Relaxed structures: Ir2CuAl4

One point defect at a time was put into Ir2CuAl4: Al vacancy (10-fold site); Cu vacancy. The perfect cell has 49 atoms. Its lattice was held, and the atoms relaxed.

A neutral Al vacancy (10-fold site) in Ir2CuAl4 (R-3m), 49-atom cell, relaxed in r2SCAN:
{"group": "R3", "cell": {"a": 11.145, "c": 19.965}, "sites": [["Al", "3a", 0, 0, 0.0417], ["Al", "3a", 0, 0, 0.297], ["Al", "3a", 0, 0, 0.5615], ["Al", "9b", 0.0417, 0.8023, 0.2242], ["Al", "9b", 0.0462, 0.8095, 0.7091], ["Al", "9b", 0.0481, 0.8113, 0.9644], ["Al", "9b", 0.0508, 0.8087, 0.4822], ["Al", "9b", 0.1402, 0.4288, 0.0418], ["Al", "9b", 0.142, 0.4263, 0.8161], ["Al", "9b", 0.1431, 0.4279, 0.2982], ["Al", "9b", 0.1465, 0.4325, 0.5587], ["Cu", "3a", 0, 0, 0.4287], ["Cu", "9b", 0.0489, 0.8109, 0.0944], ["Cu", "9b", 0.1454, 0.4321, 0.4294], ["Ir", "3a", 0, 0, 0.172], ["Ir", "3a", 0, 0, 0.6871], ["Ir", "9b", 0.0446, 0.808, 0.3506], ["Ir", "9b", 0.0466, 0.8172, 0.8392], ["Ir", "9b", 0.1437, 0.4274, 0.6845], ["Ir", "9b", 0.1458, 0.4285, 0.1728]]}

A neutral Al vacancy (10-fold site) in Ir2CuAl4 (R-3m), 49-atom cell, relaxed in PBEsol:
{"group": "R3", "cell": {"a": 11.132, "c": 19.941}, "sites": [["Al", "3a", 0, 0, 0.0416], ["Al", "3a", 0, 0, 0.297], ["Al", "3a", 0, 0, 0.5617], ["Al", "9b", 0.0417, 0.8023, 0.2241], ["Al", "9b", 0.0461, 0.8093, 0.709], ["Al", "9b", 0.0483, 0.8112, 0.9643], ["Al", "9b", 0.0509, 0.8085, 0.4822], ["Al", "9b", 0.1402, 0.4288, 0.0419], ["Al", "9b", 0.1421, 0.426, 0.8162], ["Al", "9b", 0.143, 0.428, 0.2982], ["Al", "9b", 0.1467, 0.4326, 0.5586], ["Cu", "3a", 0, 0, 0.4288], ["Cu", "9b", 0.0491, 0.811, 0.0944], ["Cu", "9b", 0.1455, 0.4323, 0.4293], ["Ir", "3a", 0, 0, 0.1718], ["Ir", "3a", 0, 0, 0.6877], ["Ir", "9b", 0.0445, 0.808, 0.3507], ["Ir", "9b", 0.0464, 0.8184, 0.8389], ["Ir", "9b", 0.1437, 0.4273, 0.6847], ["Ir", "9b", 0.146, 0.4286, 0.1727]]}

A neutral Cu vacancy in Ir2CuAl4 (R-3m), 49-atom cell, relaxed in r2SCAN:
{"group": "R-3", "cell": {"a": 11.145, "c": 19.965}, "sites": [["Al", "6c", 0, 0, 0.1269], ["Al", "6c", 0, 0, 0.3861], ["Al", "18f", 0.0455, 0.8088, 0.5361], ["Al", "18f", 0.0456, 0.8176, 0.051], ["Al", "18f", 0.0476, 0.8093, 0.7971], ["Al", "18f", 0.0527, 0.8138, 0.2798], ["Cu", "18f", 0.049, 0.8092, 0.6668], ["Ir", "6c", 0, 0, 0.2548], ["Ir", "18f", 0.0418, 0.8048, 0.4103], ["Ir", "18f", 0.0486, 0.804, 0.9214]]}

A neutral Cu vacancy in Ir2CuAl4 (R-3m), 49-atom cell, relaxed in PBEsol:
{"group": "R-3", "cell": {"a": 11.132, "c": 19.941}, "sites": [["Al", "6c", 0, 0, 0.1269], ["Al", "6c", 0, 0, 0.386], ["Al", "18f", 0.045, 0.8085, 0.5361], ["Al", "18f", 0.0453, 0.8181, 0.0506], ["Al", "18f", 0.0477, 0.8094, 0.797], ["Al", "18f", 0.0532, 0.8141, 0.2799], ["Cu", "18f", 0.0492, 0.8092, 0.6668], ["Ir", "6c", 0, 0, 0.2548], ["Ir", "18f", 0.0409, 0.8041, 0.4101], ["Ir", "18f", 0.0485, 0.8034, 0.9214]]}
